Relaxed structures: Ti3NiSi4

Biaxial strain was applied to Ti3NiSi4 in the (001) plane. Positive strain is tensile. Indices refer to the conventional cell of the ordered crystal (Pm). The atoms and the rest of the lattice relaxed, so that the only stress is the imposed one.

Ti3NiSi4 (Pm), +0.75% biaxial strain in the (001) plane, relaxed in PBEsol:
{"group": "Pm", "cell": {"a": 4.976, "b": 3.9, "c": 5.839, "beta": 103.71}, "sites": [["Ni", "1a", 0.9674, 0, 0.0943], ["Si", "1a", 0.0711, 0, 0.5274], ["Si", "1a", 0.4432, 0, 0.0992], ["Si", "1b", 0.7284, 0.5, 0.0015], ["Si", "1b", 0.7646, 0.5, 0.446], ["Ti", "1a", 0.6004, 0, 0.685], ["Ti", "1b", 0.1769, 0.5, 0.8257], ["Ti", "1b", 0.248, 0.5, 0.321]]}

Ti3NiSi4 (Pm), +1.5% biaxial strain in the (001) plane, relaxed in PBEsol:
{"group": "Pm", "cell": {"a": 5.013, "b": 3.929, "c": 5.779, "beta": 104.27}, "sites": [["Ni", "1a", 0.9697, 0, 0.091], ["Si", "1a", 0.0681, 0, 0.5274], ["Si", "1a", 0.4459, 0, 0.1057], ["Si", "1b", 0.7316, 0.5, 0.0009], ["Si", "1b", 0.7624, 0.5, 0.4448], ["Ti", "1a", 0.598, 0, 0.6815], ["Ti", "1b", 0.1799, 0.5, 0.8263], ["Ti", "1b", 0.2445, 0.5, 0.3224]]}

Ti3NiSi4 (Pm), +2.25% biaxial strain in the (001) plane, relaxed in PBEsol:
{"group": "Pm", "cell": {"a": 5.051, "b": 3.958, "c": 5.728, "beta": 104.78}, "sites": [["Ni", "1a", 0.9722, 0, 0.0883], ["Si", "1a", 0.0656, 0, 0.5275], ["Si", "1a", 0.4473, 0, 0.1112], ["Si", "1b", 0.7344, 0.5, 0.0004], ["Si", "1b", 0.7605, 0.5, 0.4436], ["Ti", "1a", 0.5963, 0, 0.6789], ["Ti", "1b", 0.1822, 0.5, 0.8266], ["Ti", "1b", 0.2415, 0.5, 0.3235]]}

Ti3NiSi4 (Pm), +2.25% biaxial strain in the (001) plane, other dimensions held, relaxed in PBEsol:
{"group": "Pm", "cell": {"a": 5.05, "b": 3.958, "c": 5.913, "beta": 103.38}, "sites": [["Ni", "1a", 0.9674, 0, 0.095], ["Si", "1a", 0.073, 0, 0.5259], ["Si", "1a", 0.4357, 0, 0.0925], ["Si", "1b", 0.7309, 0.5, 0.0056], ["Si", "1b", 0.7651, 0.5, 0.4479], ["Ti", "1a", 0.6023, 0, 0.6888], ["Ti", "1b", 0.1768, 0.5, 0.8246], ["Ti", "1b", 0.2488, 0.5, 0.3197]]}
